Relaxed structures from a DFT study of O on Sb's site in GaSb (F-43m)

They can include metastable forms and reference structures, such as a clean host or a free molecule. Learned potentials proposed many of the starting structures, and made any amorphous part.

A periodic cell (Ga64OSb63, charge -2, atomic moments summing to 0.5 μB), relaxed in r2SCAN+rVV10:
128
Lattice="-12.2093 0 12.2093 0 12.2093 12.2093 -12.2093 12.2093 0" pbc="T T T"
Ga -9.56 12.434 2.952
Ga -12.072 14.896 3.027
Sb -7.637 7.667 4.542
Sb -10.775 10.671 4.537
Sb -4.558 4.58 4.55
Sb -13.786 13.632 4.572
Ga -9.181 9.203 6.044
Ga -3.026 3.041 6.061
Ga -6.085 6.141 6.052
Ga -12.251 12.159 6.13
Ga -6.138 12.24 6.102
Ga -9.148 15.257 6.126
Ga -12.192 18.296 6.122
Sb -7.606 4.608 7.577
Sb -4.575 7.646 7.628
Sb -10.698 7.657 7.575
Sb -7.649 10.683 7.623
Sb -16.761 13.718 7.582
Sb -10.705 13.717 7.626
Sb -13.746 16.781 7.633
Sb -13.769 10.643 7.666
Ga -6.04 3.089 9.077
Ga -9.136 6.158 9.085
Ga -3.028 6.142 9.165
Ga -12.221 9.119 9.171
Ga -6.088 9.186 9.161
Ga -15.29 12.191 9.173
Ga -9.174 12.201 9.16
Ga -12.217 15.247 9.159
Ga -6.089 15.253 9.185
Ga -9.158 18.323 9.184
Sb -10.655 4.62 10.582
Sb -19.76 13.748 10.56
Sb -13.735 7.581 10.701
Sb -7.624 7.635 10.668
Sb -16.816 10.665 10.704
Sb -10.695 10.665 10.689
Sb -4.54 10.674 10.711
Sb -13.75 13.725 10.687
Sb -7.636 13.721 10.692
Sb -16.778 16.804 10.669
Sb -10.698 16.786 10.69
Sb -13.74 19.894 10.713
Ga -9.308 2.846 12.02
Ga -15.174 3.012 12.219
Ga -12.177 6.044 12.201
Ga -18.282 6.1 12.226
Ga -15.266 9.129 12.206
Ga -9.16 9.137 12.212
Ga -21.36 9.21 12.215
Ga -18.358 12.219 12.199
Ga -12.22 12.195 12.215
Ga -6.084 12.205 12.214
Ga -15.278 15.256 12.209
Ga -9.159 15.259 12.211
Ga -18.4 18.226 12.21
Ga -12.211 18.337 12.212
Ga -15.242 21.39 12.325
Ga -23.291 13.307 12.408
Sb -20.001 16.623 13.631
Sb -13.606 23.043 13.566
Sb -10.686 7.606 13.737
Sb -13.75 10.67 13.742
Sb -7.629 10.671 13.734
Sb -16.813 13.734 13.732
Sb -10.691 13.731 13.738
Sb -4.546 13.719 13.75
Sb -13.749 16.795 13.73
Sb -7.63 16.792 13.738
Sb -16.851 19.782 13.722
Sb -10.703 19.883 13.74
Sb -13.578 4.437 13.778
Sb -16.766 7.627 13.774
Sb -19.98 10.842 13.773
O -23.274 13.443 14.392
Ga -15.166 6.049 15.242
Ga -18.362 9.244 15.22
Ga -18.407 15.232 15.232
Ga -6.093 15.245 15.246
Ga -21.409 18.204 15.231
Ga -9.176 18.334 15.242
Ga -12.355 21.404 15.187
Ga -15.244 24.27 15.192
Ga -12.207 9.144 15.265
Ga -15.278 12.211 15.265
Ga -9.157 12.197 15.26
Ga -12.223 15.265 15.259
Ga -15.318 18.281 15.264
Ga -18.361 21.297 15.265
Sb -19.956 13.705 16.73
Sb -13.722 7.629 16.811
Sb -16.802 10.698 16.805
Sb -10.685 10.679 16.792
Sb -13.741 13.735 16.791
Sb -7.627 13.73 16.784
Sb -22.929 16.677 16.759
Sb -16.852 16.738 16.77
Sb -10.686 16.792 16.78
Sb -19.898 19.757 16.768
Sb -13.774 19.819 16.765
Sb -16.81 22.832 16.761
Ga -15.243 9.186 18.339
Ga -12.193 12.226 18.33
Ga -15.302 15.242 18.313
Ga -9.162 15.256 18.31
Ga -18.337 18.284 18.317
Ga -12.239 18.307 18.296
Ga -21.387 21.315 18.304
Ga -15.286 21.33 18.316
Ga -18.307 24.382 18.286
Sb -13.752 16.767 19.82
Sb -19.837 22.849 19.799
Sb -13.71 10.719 19.882
Sb -16.759 13.707 19.902
Sb -10.667 13.746 19.866
Sb -19.843 16.777 19.877
Sb -16.803 19.806 19.851
Sb -22.915 19.881 19.916
Ga -12.256 15.255 21.387
Ga -15.269 18.276 21.371
Ga -18.325 21.343 21.368
Ga -21.33 24.369 21.352
Ga -15.143 12.26 21.504
Ga -24.375 21.514 21.511
Sb -16.755 16.751 22.936
Sb -19.838 19.844 22.932
Sb -13.482 13.677 23.118
Sb -22.871 23.131 23.1

A periodic cell (Ga64OSb63, atomic moments summing to 0.5 μB), relaxed in r2SCAN+rVV10:
128
Lattice="-12.2093 0 12.2093 0 12.2093 12.2093 -12.2093 12.2093 0" pbc="T T T"
Ga -6.104 6.098 0.01
Sb -10.738 10.717 4.542
Sb -13.694 13.708 4.529
Sb -4.567 4.585 4.558
Sb -7.64 7.655 4.554
Ga -9.155 3.055 6.11
Ga -3.007 3.071 6.055
Ga -12.213 6.088 6.129
Ga -6.092 6.133 6.073
Ga -9.154 9.208 6.057
Ga -18.331 12.208 6.129
Ga -12.25 12.185 6.127
Sb -7.616 4.602 7.607
Sb -4.573 7.649 7.619
Sb -10.682 7.669 7.598
Sb -7.638 10.708 7.615
Sb -16.758 13.748 7.6
Sb -10.691 13.737 7.61
Sb -13.717 16.793 7.615
Sb -13.76 10.664 7.659
Ga -6.071 3.089 9.127
Ga -9.129 6.15 9.121
Ga -3.026 6.133 9.135
Ga -6.09 9.188 9.138
Ga -12.211 15.251 9.15
Ga -12.203 3.042 9.191
Ga -12.214 9.143 9.17
Ga -21.371 12.22 9.185
Ga -15.283 12.208 9.169
Ga -9.174 12.216 9.15
Ga -6.111 15.254 9.157
Ga -9.169 18.307 9.15
Sb -10.66 4.607 10.661
Sb -13.739 7.616 10.697
Sb -7.618 7.666 10.673
Sb -16.809 10.685 10.697
Sb -10.691 10.687 10.683
Sb -4.566 10.705 10.688
Sb -13.745 13.737 10.682
Sb -7.638 13.731 10.684
Sb -19.827 13.768 10.67
Sb -16.76 16.813 10.668
Sb -10.692 16.784 10.683
Sb -13.719 19.863 10.687
Ga -15.238 3.06 12.212
Ga -9.132 3.093 12.186
Ga -12.206 6.082 12.214
Ga -6.066 6.149 12.182
Ga -15.27 9.153 12.208
Ga -9.16 9.166 12.211
Ga -3.01 9.204 12.205
Ga -18.339 12.221 12.209
Ga -12.215 12.212 12.209
Ga -6.103 12.215 12.218
Ga -15.265 15.266 12.207
Ga -9.162 15.259 12.21
Ga -12.21 18.315 12.214
Ga -24.198 12.395 12.605
Sb -16.792 7.636 13.744
Sb -10.681 7.624 13.73
Sb -13.741 10.686 13.73
Sb -7.63 10.687 13.74
Sb -19.976 10.8 13.727
Sb -16.8 13.743 13.731
Sb -10.687 13.736 13.738
Sb -4.565 13.737 13.739
Sb -19.82 16.818 13.712
Sb -13.739 16.79 13.738
Sb -7.636 16.783 13.744
Sb -10.69 19.848 13.741
Sb -16.757 19.877 13.742
Sb -13.61 4.451 13.754
Sb -13.704 22.929 13.781
O -23.204 13.371 14.051
Ga -21.76 12.391 15.044
Ga -24.185 14.851 15.028
Ga -15.197 6.059 15.247
Ga -18.369 9.228 15.241
Ga -12.202 9.161 15.25
Ga -15.263 12.218 15.252
Ga -9.159 12.21 15.266
Ga -18.348 15.252 15.251
Ga -12.213 15.261 15.264
Ga -6.102 15.251 15.262
Ga -21.376 18.292 15.259
Ga -15.281 18.295 15.265
Ga -9.169 18.311 15.262
Ga -12.245 21.331 15.288
Ga -18.33 21.355 15.27
Ga -15.29 24.395 15.294
Sb -19.986 13.726 16.661
Sb -22.915 16.661 16.661
Sb -13.724 7.636 16.777
Sb -16.795 10.7 16.776
Sb -10.683 10.685 16.791
Sb -13.739 13.74 16.791
Sb -7.632 13.735 16.796
Sb -16.813 16.769 16.787
Sb -10.69 16.787 16.797
Sb -19.858 19.825 16.792
Sb -13.758 19.806 16.812
Sb -16.819 22.88 16.813
Ga -12.194 6.058 18.25
Ga -18.373 12.229 18.246
Ga -15.257 9.17 18.308
Ga -12.204 12.217 18.316
Ga -21.374 15.271 18.287
Ga -15.27 15.261 18.32
Ga -18.325 18.304 18.318
Ga -21.37 21.363 18.322
Ga -15.278 21.351 18.325
Sb -13.726 10.698 19.848
Sb -16.794 13.729 19.84
Sb -19.852 16.778 19.838
Sb -22.904 19.846 19.843
Sb -10.681 13.743 19.853
Sb -13.74 16.77 19.867
Sb -16.801 19.829 19.853
Sb -19.857 22.89 19.866
Ga -15.198 12.228 21.423
Ga -15.272 18.302 21.381
Ga -24.401 21.435 21.423
Ga -18.325 21.356 21.38
Sb -16.793 16.774 22.904
Sb -19.847 19.823 22.898
Sb -13.613 13.722 23.036
Sb -22.887 23.005 23.028
Ga -21.362 21.36 24.413

A periodic cell (Ga64OSb63, charge -1), relaxed in r2SCAN+rVV10:
128
Lattice="-12.2093 0 12.2093 0 12.2093 12.2093 -12.2093 12.2093 0" pbc="T T T"
Ga -9.526 12.406 3.037
Ga -12.014 14.891 3.043
Sb -4.541 4.588 4.533
Sb -7.626 7.675 4.528
Sb -10.792 10.661 4.551
Sb -13.762 13.622 4.552
Ga -2.999 3.058 6.039
Ga -6.064 6.154 6.033
Ga -9.156 9.211 6.041
Ga -12.25 12.169 6.147
Ga -9.135 15.278 6.154
Sb -7.594 4.624 7.552
Sb -10.692 7.677 7.559
Sb -4.561 7.652 7.616
Sb -7.633 10.697 7.617
Sb -16.742 13.73 7.554
Sb -10.695 13.724 7.629
Sb -13.726 16.791 7.618
Sb -13.773 10.647 7.664
Ga -6.019 3.112 9.044
Ga -9.112 6.187 9.053
Ga -3.01 6.153 9.149
Ga -6.067 9.199 9.147
Ga -12.213 9.134 9.164
Ga -15.286 12.212 9.161
Ga -9.16 12.214 9.16
Ga -12.207 15.262 9.155
Ga -6.075 15.263 9.19
Ga -9.151 18.339 9.187
Sb -10.658 4.658 10.533
Sb -19.747 13.765 10.52
Sb -7.613 7.656 10.65
Sb -16.764 16.814 10.649
Sb -13.732 7.599 10.694
Sb -16.821 10.69 10.686
Sb -10.685 10.676 10.677
Sb -4.53 10.685 10.707
Sb -13.746 13.74 10.675
Sb -7.625 13.731 10.69
Sb -10.688 16.794 10.687
Sb -13.729 19.898 10.708
Ga -9.299 2.9 11.949
Ga -15.187 3.025 12.21
Ga -6.184 6.029 12.181
Ga -18.282 6.123 12.214
Ga -12.172 6.059 12.189
Ga -21.378 9.229 12.205
Ga -15.261 9.163 12.187
Ga -9.153 9.151 12.202
Ga -18.359 12.249 12.182
Ga -12.208 12.217 12.198
Ga -6.081 12.212 12.211
Ga -15.27 15.273 12.2
Ga -9.148 15.273 12.207
Ga -12.206 18.34 12.207
Ga -15.234 21.398 12.314
Ga -23.274 13.333 12.404
Sb -13.572 23.052 13.535
Sb -19.993 16.631 13.614
Sb -10.679 7.616 13.723
Sb -13.735 10.69 13.72
Sb -7.623 10.675 13.726
Sb -16.805 13.742 13.718
Sb -10.679 13.741 13.726
Sb -4.537 13.718 13.74
Sb -13.742 16.8 13.723
Sb -7.617 16.805 13.727
Sb -16.843 19.785 13.708
Sb -10.7 19.89 13.73
Sb -13.563 4.43 13.756
Sb -16.762 7.652 13.752
Sb -19.983 10.858 13.759
O -23.147 13.481 14.391
Ga -15.152 6.062 15.232
Ga -12.196 9.167 15.244
Ga -18.354 9.267 15.229
Ga -15.256 12.231 15.245
Ga -9.146 12.21 15.247
Ga -18.398 15.242 15.213
Ga -12.211 15.276 15.246
Ga -6.083 15.257 15.232
Ga -21.386 18.228 15.21
Ga -9.166 18.346 15.226
Ga -12.354 21.404 15.174
Ga -15.227 24.269 15.172
Ga -15.314 18.286 15.254
Ga -18.345 21.314 15.255
Sb -13.706 7.644 16.792
Sb -16.776 10.715 16.791
Sb -10.675 10.69 16.779
Sb -19.93 13.738 16.758
Sb -13.728 13.746 16.78
Sb -7.622 13.746 16.767
Sb -22.884 16.696 16.761
Sb -16.855 16.749 16.757
Sb -10.673 16.803 16.762
Sb -19.878 19.769 16.756
Sb -13.775 19.828 16.753
Sb -16.799 22.852 16.754
Ga -9.163 9.124 18.287
Ga -15.234 9.188 18.325
Ga -18.318 12.238 18.314
Ga -12.178 12.242 18.314
Ga -6.092 12.198 18.267
Ga -15.295 15.255 18.293
Ga -9.153 15.272 18.294
Ga -24.392 18.309 18.312
Ga -18.327 18.299 18.314
Ga -12.223 18.325 18.27
Ga -15.283 21.344 18.307
Sb -13.755 16.794 19.788
Sb -16.799 19.824 19.845
Sb -19.829 22.873 19.784
Sb -13.696 10.724 19.861
Sb -16.738 13.726 19.899
Sb -10.656 13.756 19.853
Sb -19.825 16.797 19.888
Sb -22.896 19.885 19.892
Ga -12.253 15.287 21.341
Ga -21.333 24.371 21.341
Ga -15.258 18.299 21.356
Ga -18.327 21.364 21.353
Ga -15.124 12.246 21.495
Ga -24.377 21.503 21.486
Sb -16.744 16.778 22.926
Sb -19.838 19.87 22.926
Sb -13.481 13.728 23.085
Sb -22.897 23.134 23.083

A periodic cell (Ga64OSb63, charge -3), relaxed in r2SCAN+rVV10:
128
Lattice="-12.2093 0 12.2093 0 12.2093 12.2093 -12.2093 12.2093 0" pbc="T T T"
Ga -9.162 6.114 3.048
Ga -15.169 12.197 3.024
Ga -12.206 9.16 3.116
Sb -10.575 10.814 4.369
Sb -13.539 13.777 4.402
Sb -4.559 4.568 4.573
Sb -7.633 7.64 4.572
Ga -9.222 9.215 6.017
Ga -12.154 12.164 6.001
Ga -15.175 15.218 6.009
Ga -12.209 6.077 6.145
Ga -6.112 6.099 6.099
Ga -15.245 9.144 6.109
Ga -18.287 12.211 6.135
Sb -7.634 4.567 7.648
Sb -10.671 7.64 7.622
Sb -4.587 7.634 7.622
Sb -13.723 10.718 7.59
Sb -7.647 10.692 7.567
Sb -10.679 13.73 7.575
Sb -16.779 13.777 7.64
Sb -13.732 16.773 7.607
Ga -3.072 6.082 9.139
Ga -12.212 9.182 9.127
Ga -6.127 9.186 9.126
Ga -15.277 12.204 9.144
Ga -9.158 12.216 9.121
Ga -12.198 15.242 9.133
Ga -15.257 6.095 9.166
Ga -9.172 6.09 9.179
Ga -18.313 9.142 9.177
Ga -21.395 12.197 9.249
Ga -18.411 15.219 9.247
Ga -9.134 18.281 9.15
Ga -12.209 21.345 9.161
Sb -10.72 4.567 10.724
Sb -7.628 7.639 10.673
Sb -13.758 7.682 10.659
Sb -16.827 10.715 10.696
Sb -10.677 10.694 10.671
Sb -4.569 10.668 10.675
Sb -13.744 13.734 10.672
Sb -7.62 13.725 10.668
Sb -16.806 16.77 10.683
Sb -10.683 16.77 10.678
Sb -13.745 19.805 10.67
Sb -20.015 13.772 10.881
Ga -18.274 6.08 12.213
Ga -6.106 6.113 12.21
Ga -12.242 6.157 12.18
Ga -21.303 9.166 12.216
Ga -15.293 9.181 12.209
Ga -9.159 9.165 12.209
Ga -12.213 12.215 12.207
Ga -6.088 12.21 12.207
Ga -15.284 15.243 12.222
Ga -9.142 15.255 12.206
Ga -12.199 18.311 12.22
Ga -15.262 21.342 12.209
Ga -18.417 12.162 12.268
Ga -9.37 3.163 12.531
Ga -24.072 12.226 12.559
Sb -13.693 4.568 13.701
Sb -16.792 7.64 13.749
Sb -10.68 7.633 13.738
Sb -13.745 10.694 13.739
Sb -7.615 10.683 13.738
Sb -16.84 13.731 13.737
Sb -10.675 13.732 13.741
Sb -4.539 13.718 13.734
Sb -13.738 16.772 13.734
Sb -7.619 16.779 13.741
Sb -16.783 19.825 13.749
Sb -10.683 19.855 13.733
Sb -13.701 22.831 13.707
Sb -20.047 10.82 13.847
Sb -19.799 16.835 13.802
O -22.643 14.718 13.984
Ga -22.232 12.733 14.402
Ga -11.887 3.163 15.05
Ga -15.239 6.09 15.248
Ga -18.401 9.215 15.197
Ga -12.212 9.165 15.264
Ga -15.297 12.215 15.262
Ga -9.146 12.208 15.275
Ga -18.385 15.195 15.345
Ga -6.086 15.245 15.255
Ga -12.214 15.254 15.278
Ga -15.271 18.283 15.285
Ga -21.325 18.376 15.306
Ga -18.269 21.398 15.279
Sb -20.094 13.573 16.531
Sb -13.745 7.64 16.792
Sb -16.846 10.689 16.769
Sb -10.678 10.682 16.801
Sb -13.749 13.725 16.797
Sb -7.611 13.727 16.805
Sb -16.801 16.747 16.798
Sb -22.825 16.838 16.832
Sb -10.675 16.779 16.796
Sb -13.726 19.799 16.808
Sb -19.801 19.898 16.825
Sb -16.731 22.929 16.795
Ga -18.428 12.289 18.198
Ga -21.285 15.196 18.243
Ga -12.208 6.117 18.315
Ga -15.294 9.186 18.298
Ga -12.213 12.21 18.333
Ga -15.275 15.245 18.349
Ga -9.165 15.246 18.333
Ga -18.307 18.303 18.323
Ga -21.352 21.397 18.361
Sb -13.739 10.668 19.848
Sb -16.796 13.679 19.83
Sb -19.828 16.746 19.824
Sb -22.877 19.826 19.849
Sb -16.781 19.835 19.846
Sb -10.68 13.719 19.876
Sb -13.725 16.746 19.88
Sb -19.832 22.927 19.894
Ga -15.206 12.226 21.423
Ga -18.282 15.245 21.354
Ga -12.239 15.201 21.437
Sb -16.749 16.746 22.903
Sb -19.821 19.798 22.903
Sb -22.919 22.836 22.927
Sb -13.576 13.597 23.049
Ga -15.191 15.203 24.391

A periodic cell (Ga64OSb63, charge -2, atomic moments summing to 0.6 μB), relaxed in r2SCAN+rVV10:
128
Lattice="-12.2093 0 12.2093 0 12.2093 12.2093 -12.2093 12.2093 0" pbc="T T T"
Ga -9.543 12.396 3.045
Ga -12.033 14.889 3.052
Sb -4.553 4.574 4.548
Sb -7.634 7.66 4.545
Sb -10.792 10.645 4.568
Sb -13.777 13.63 4.575
Ga -3.026 3.043 6.067
Ga -6.078 6.138 6.054
Ga -9.169 9.191 6.062
Ga -12.259 12.163 6.149
Ga -6.135 12.223 6.098
Ga -9.153 15.269 6.141
Ga -12.193 18.288 6.104
Sb -7.604 4.602 7.572
Sb -4.57 7.644 7.625
Sb -10.698 7.656 7.579
Sb -7.643 10.683 7.628
Sb -16.764 13.716 7.582
Sb -10.703 13.716 7.632
Sb -13.741 16.779 7.631
Sb -13.776 10.639 7.674
Ga -6.046 3.084 9.08
Ga -9.124 6.162 9.078
Ga -3.025 6.143 9.166
Ga -12.222 9.121 9.177
Ga -6.075 9.192 9.164
Ga -15.294 12.198 9.176
Ga -9.173 12.205 9.167
Ga -12.216 15.254 9.165
Ga -6.094 15.251 9.184
Ga -9.162 18.326 9.185
Sb -10.656 4.632 10.557
Sb -19.776 13.752 10.56
Sb -13.74 7.578 10.704
Sb -7.617 7.64 10.661
Sb -16.823 10.669 10.703
Sb -10.693 10.663 10.689
Sb -4.529 10.683 10.71
Sb -13.748 13.723 10.688
Sb -7.636 13.72 10.697
Sb -16.776 16.799 10.663
Sb -10.696 16.785 10.697
Sb -13.735 19.889 10.708
Ga -9.341 2.859 12.015
Ga -15.187 3.015 12.204
Ga -12.178 6.04 12.2
Ga -6.186 6.026 12.202
Ga -18.299 6.113 12.219
Ga -15.273 9.136 12.205
Ga -9.16 9.138 12.213
Ga -21.4 9.229 12.198
Ga -18.367 12.23 12.194
Ga -12.22 12.198 12.216
Ga -6.087 12.205 12.216
Ga -15.277 15.261 12.211
Ga -9.162 15.26 12.217
Ga -12.214 18.339 12.216
Ga -15.229 21.402 12.319
Ga -23.315 13.303 12.48
Sb -13.567 23.056 13.547
Sb -19.997 16.626 13.622
Sb -10.687 7.599 13.733
Sb -13.747 10.665 13.738
Sb -7.627 10.665 13.732
Sb -16.812 13.729 13.729
Sb -10.689 13.725 13.741
Sb -4.539 13.711 13.74
Sb -13.748 16.79 13.731
Sb -7.625 16.787 13.738
Sb -16.839 19.789 13.715
Sb -10.697 19.874 13.742
Sb -13.58 4.42 13.77
Sb -16.789 7.636 13.768
Sb -20.003 10.846 13.761
O -23.219 13.428 14.459
Ga -15.17 6.049 15.233
Ga -18.374 9.257 15.234
Ga -18.406 15.24 15.22
Ga -6.088 15.242 15.243
Ga -21.388 18.218 15.223
Ga -9.172 18.329 15.244
Ga -12.349 21.398 15.184
Ga -15.229 24.275 15.189
Ga -12.205 9.144 15.263
Ga -15.271 12.216 15.258
Ga -9.154 12.195 15.262
Ga -12.223 15.266 15.26
Ga -15.32 18.28 15.263
Ga -18.35 21.306 15.269
Sb -13.723 7.62 16.801
Sb -16.793 10.696 16.797
Sb -10.683 10.671 16.793
Sb -19.94 13.727 16.753
Sb -13.738 13.73 16.791
Sb -7.623 13.728 16.78
Sb -22.906 16.69 16.759
Sb -16.854 16.736 16.763
Sb -10.681 16.787 16.778
Sb -19.883 19.76 16.768
Sb -13.776 19.821 16.757
Sb -16.802 22.843 16.766
Ga -15.242 9.179 18.33
Ga -12.192 12.223 18.329
Ga -15.307 15.24 18.305
Ga -9.161 15.253 18.309
Ga -18.335 18.282 18.319
Ga -12.235 18.316 18.286
Ga -21.386 21.311 18.308
Ga -15.285 21.335 18.316
Ga -18.313 24.385 18.292
Sb -13.764 16.778 19.8
Sb -16.805 19.808 19.847
Sb -19.847 22.853 19.809
Sb -13.71 10.703 19.874
Sb -16.768 13.708 19.889
Sb -10.671 13.742 19.865
Sb -19.844 16.78 19.884
Sb -22.919 19.853 19.894
Ga -12.264 15.276 21.362
Ga -15.274 18.282 21.368
Ga -18.33 21.348 21.365
Ga -21.353 24.36 21.369
Ga -15.14 12.252 21.484
Ga -24.37 21.485 21.484
Sb -16.765 16.76 22.931
Sb -19.855 19.858 22.929
Sb -13.487 13.693 23.09
Sb -22.944 23.13 23.097

A periodic cell (Ga27OSb26, charge +1), relaxed in r2SCAN+rVV10:
54
Lattice="9.157 0 -9.157 0 9.157 -9.157 9.157 9.157 0" pbc="T T T"
Ga 9.262 9.447 -17.956
O 10.159 10.549 -16.681
Sb 13.836 13.82 -16.748
Sb 16.807 16.86 -16.727
Ga 9.27 11.832 -15.569
Sb 10.609 13.607 -13.88
Sb 7.649 10.651 -13.793
Sb 10.612 7.631 -13.743
Sb 13.779 10.753 -13.714
Sb 16.786 13.761 -13.717
Sb 13.658 16.768 -13.707
Ga 6.081 6.127 -12.209
Ga 9.127 9.178 -12.185
Ga 12.177 12.259 -12.245
Ga 9.228 15.287 -12.219
Sb 10.664 4.648 -10.766
Sb 4.661 10.673 -10.758
Sb 7.617 7.632 -10.676
Sb 13.761 7.674 -10.684
Sb 10.706 10.688 -10.709
Sb 7.691 13.767 -10.693
Sb 13.699 13.765 -10.705
Sb 16.856 10.741 -10.596
Sb 10.647 16.93 -10.536
Ga 6.075 3.104 -9.18
Ga 9.154 6.12 -9.156
Ga 12.218 9.184 -9.155
Ga 9.192 12.211 -9.18
Ga 12.179 15.283 -9.178
Ga 6.136 9.185 -9.139
Sb 7.706 4.504 -7.651
Sb 4.599 7.619 -7.664
Sb 10.706 7.629 -7.651
Sb 7.687 10.686 -7.638
Sb 13.755 10.696 -7.638
Sb 10.699 13.735 -7.637
Ga 3.077 3.058 -6.119
Ga 6.196 6.094 -6.109
Ga 12.167 6.077 -6.095
Ga 15.187 9.131 -6.058
Ga 9.198 9.151 -6.112
Ga 6.172 12.207 -6.125
Ga 9.14 15.234 -6.139
Ga 3.151 9.062 -5.978
Sb 4.61 4.602 -4.617
Sb 7.676 7.647 -4.572
Sb 10.702 10.699 -4.593
Ga 6.192 3.116 -3.116
Ga 3.12 6.172 -3.105
Ga 9.161 12.2 -3.077
Ga 6.186 9.177 -3.013
Ga 12.161 9.164 -3.021
Ga 3.374 3.386 -0.29
Ga 6.195 6.189 -0.036

A periodic cell (Ga27OSb26, charge +1), relaxed in r2SCAN+rVV10:
54
Lattice="9.157 0 -9.157 0 9.157 -9.157 9.157 9.157 0" pbc="T T T"
Ga 9.206 9.463 -17.985
O 10.078 10.625 -16.775
Sb 13.8 13.779 -16.741
Sb 16.79 16.848 -16.732
Ga 9.201 11.828 -15.616
Ga 12.143 15.204 -15.247
Sb 10.579 13.579 -13.886
Sb 7.635 10.619 -13.804
Sb 10.625 7.588 -13.725
Sb 13.777 10.732 -13.693
Sb 16.764 13.752 -13.725
Sb 13.631 16.751 -13.713
Ga 6.173 12.217 -12.26
Ga 9.124 9.15 -12.197
Ga 12.14 12.229 -12.246
Ga 9.196 15.252 -12.218
Ga 15.21 15.266 -12.213
Sb 10.63 4.598 -10.733
Sb 7.598 7.617 -10.692
Sb 13.737 7.64 -10.672
Sb 4.622 10.641 -10.735
Sb 10.68 10.661 -10.702
Sb 7.658 13.735 -10.688
Sb 13.655 13.754 -10.718
Sb 16.802 10.732 -10.616
Sb 10.611 16.914 -10.542
Ga 9.124 6.106 -9.16
Ga 12.193 9.152 -9.15
Ga 9.168 12.187 -9.174
Ga 15.18 12.242 -9.194
Ga 12.144 15.266 -9.176
Ga 6.125 9.159 -9.139
Sb 7.65 4.498 -7.677
Sb 4.605 7.57 -7.669
Sb 10.677 7.603 -7.647
Sb 7.662 10.665 -7.633
Sb 13.721 10.677 -7.637
Sb 10.672 13.718 -7.634
Ga 6.172 6.052 -6.093
Ga 9.174 9.127 -6.109
Ga 15.162 9.108 -6.064
Ga 6.152 12.184 -6.118
Ga 12.201 12.192 -6.112
Ga 9.128 15.227 -6.135
Ga 3.258 8.948 -5.891
Sb 4.59 4.556 -4.6
Sb 7.649 7.623 -4.573
Sb 10.671 10.677 -4.583
Ga 3.103 6.103 -3.066
Ga 9.126 12.184 -3.082
Ga 6.16 9.141 -3.002
Ga 12.14 9.139 -3.018
Ga 3.302 3.306 -0.244
Ga 6.169 6.152 -0.017

A periodic cell (Ga27OSb26, charge -1), relaxed in r2SCAN+rVV10:
54
Lattice="9.157 0 -9.157 0 9.157 -9.157 9.157 9.157 0" pbc="T T T"
Ga 15.3 15.308 -18.298
Ga 11.958 11.864 -18.071
Ga 9.454 9.405 -18.037
Sb 13.662 13.659 -16.88
O 10.683 10.606 -16.798
Sb 16.878 16.871 -16.752
Ga 11.916 9.402 -15.569
Ga 9.415 11.847 -15.542
Ga 15.225 12.233 -15.287
Ga 12.208 15.188 -15.272
Ga 9.16 6.099 -15.234
Ga 6.113 9.154 -15.217
Sb 10.692 7.711 -13.805
Sb 7.689 10.714 -13.777
Sb 13.652 10.665 -13.834
Sb 10.594 13.656 -13.83
Sb 13.722 16.743 -13.75
Sb 16.788 13.704 -13.731
Ga 12.192 12.233 -12.268
Ga 9.183 3.074 -12.165
Ga 12.213 6.136 -12.223
Ga 3.094 9.149 -12.204
Ga 9.137 9.149 -12.213
Ga 15.269 9.207 -12.214
Ga 15.269 15.247 -12.21
Sb 7.656 7.589 -10.67
Sb 13.753 7.652 -10.685
Sb 10.697 10.684 -10.704
Sb 13.744 13.7 -10.697
Sb 7.652 13.754 -10.67
Sb 10.775 4.504 -10.603
Sb 4.552 10.709 -10.64
Sb 16.882 10.667 -10.594
Sb 10.707 16.863 -10.607
Ga 3.081 6.098 -9.172
Ga 6.116 9.15 -9.188
Ga 12.209 9.161 -9.15
Ga 9.175 12.201 -9.157
Ga 6.151 3.072 -9.141
Ga 9.173 6.036 -9.15
Sb 7.722 4.496 -7.551
Sb 10.693 7.604 -7.633
Sb 4.518 7.711 -7.645
Sb 7.627 10.686 -7.633
Sb 13.761 10.678 -7.63
Sb 10.694 13.745 -7.629
Ga 6.093 6.132 -6.117
Ga 9.175 9.161 -6.118
Ga 12.211 12.193 -6.109
Sb 4.574 4.59 -4.592
Sb 7.632 7.652 -4.581
Sb 10.689 10.679 -4.558
Ga 6.116 3.086 -3.055
Ga 9.172 6.142 -3.039

A periodic cell (Ga27OSb26, charge -3), relaxed in r2SCAN+rVV10:
54
Lattice="9.157 0 -9.157 0 9.157 -9.157 9.157 9.157 0" pbc="T T T"
Ga 15.287 15.27 -18.286
Ga 9.724 9.386 -17.759
O 10.696 11.668 -16.779
Sb 16.866 16.8 -16.811
Sb 13.76 13.726 -16.737
Ga 11.575 9.483 -15.889
Ga 6.174 9.122 -15.262
Ga 15.168 12.067 -15.206
Ga 18.263 15.216 -15.198
Ga 12.263 15.278 -15.212
Sb 13.522 10.396 -13.955
Sb 7.756 10.748 -13.866
Sb 10.713 7.67 -13.83
Sb 16.765 13.592 -13.713
Sb 10.74 13.726 -13.714
Sb 13.788 16.806 -13.688
Ga 9.154 9.121 -12.281
Ga 12.271 12.069 -12.307
Ga 12.174 6.124 -12.239
Ga 15.267 9.266 -12.207
Ga 6.102 12.144 -12.212
Ga 15.268 15.163 -12.208
Ga 9.192 15.268 -12.186
Ga 3.061 9.118 -12.138
Ga 18.271 12.082 -12.114
Sb 10.635 4.579 -10.697
Sb 13.758 7.613 -10.706
Sb 7.582 7.654 -10.729
Sb 10.676 10.649 -10.707
Sb 13.764 13.592 -10.708
Sb 7.625 13.718 -10.693
Sb 4.45 10.75 -10.554
Sb 10.673 16.789 -10.606
Sb 16.993 10.425 -10.478
Ga 9.112 6.132 -9.2
Ga 6.036 9.127 -9.154
Ga 12.221 9.125 -9.168
Ga 15.359 12.081 -9.199
Ga 9.169 12.193 -9.154
Ga 12.284 15.214 -9.203
Ga 11.942 3.165 -8.883
Sb 7.619 4.578 -7.676
Sb 10.689 7.598 -7.628
Sb 4.486 7.679 -7.592
Sb 7.619 10.652 -7.639
Sb 13.752 10.652 -7.62
Sb 10.687 13.742 -7.63
Ga 9.431 3.16 -6.369
Ga 6.076 6.125 -6.136
Ga 9.152 9.125 -6.092
Ga 12.205 12.194 -6.106
Sb 4.584 4.569 -4.572
Sb 7.614 7.612 -4.555
Sb 10.697 10.649 -4.556
